Orthorhombic InGa2YSc2N6 from first principles

This crystal was modelled from InGa2Al3N6 (Amm2; itself made from AlN by substitution) by replacing Al by Sc, then replacing 33.3% of the Sc by Y in an ordered pattern.

r2SCAN: meta-GGA DFT (VASP), gave the structure
G0W0@r2SCAN: many-body GW (VASP), at the r2SCAN geometry

Computing times, on virtual CPUs of a shared Intel Xeon server
Method | k-points | One run
r2SCAN (VASP) | 8×6×8 | 3.4 min on 6 CPUs
mTASK (VASP) | 8×6×8 | 38 min on 2 CPUs
HSE06 (VASP) | 4×4×4 | 32 min on 16 CPUs
G0W0@r2SCAN (VASP) | 4×3×4 | 38 min on 16 CPUs
evGW0@r2SCAN (VASP) | 3×3×3 | 20 min on 16 CPUs
One run is the wall time to compute the 12-atom cell from scratch, at fixed geometry with those k-points, plus any analysis of its bands, orbitals and charges, which differs between methods.

A machine-learned potential finds that this structure, once disturbed, distorts and gains at least 64 meV per atom. The G0W0@r2SCAN gap is rough, as its basis and k-mesh aren't fully converged.

Property | r2SCAN | G0W0@r2SCAN
Band gap (eV) | 0.31 | 0.75
Formation energy (eV/atom) | −1.041 | n/a
Volume per atom (Å³) | 13.56 | n/a
Harmonic-mean electron mass (m_e) | 0.083 | n/a

In r2SCAN the valence edge is mainly N p; the conduction edge is mainly Ga s, N s and In s. The self-consistent evGW0@r2SCAN in the program VASP gives a band gap of 0.70 eV. Local-orbital PBEsol in the program SIESTA disagrees on the band gap, giving 0.00 eV. PBEsol in the program VASP disagrees on the band gap, giving 0.00 eV.

At 0 K, the machine-learned potential PET-OMat-S finds it unstable, with imaginary vibration at the zone centre (down to 210i cm⁻¹).

data_InGa2YSc2N6
_symmetry_space_group_name_H-M 'Amm2'
_symmetry_Int_Tables_number 38
_cell_length_a 4.654
_cell_length_b 3.658
_cell_length_c 19.114
_cell_angle_alpha 90
_cell_angle_beta 90
_cell_angle_gamma 90
loop_
_atom_site_label
_atom_site_fract_x
_atom_site_fract_y
_atom_site_fract_z
N1 0 0 0.4452
N2 0.5 0 0.8836
N3 0 0 0.785
N4 0.5 0 0.2217
N5 0 0 0.1033
N6 0.5 0 0.5616
Y1 0.5 0 0.4454
Sc1 0.5 0 0.7777
Sc2 0.5 0 0.1113
Ga1 0 0 0.8886
Ga2 0 0 0.5549
In1 0 0 0.2218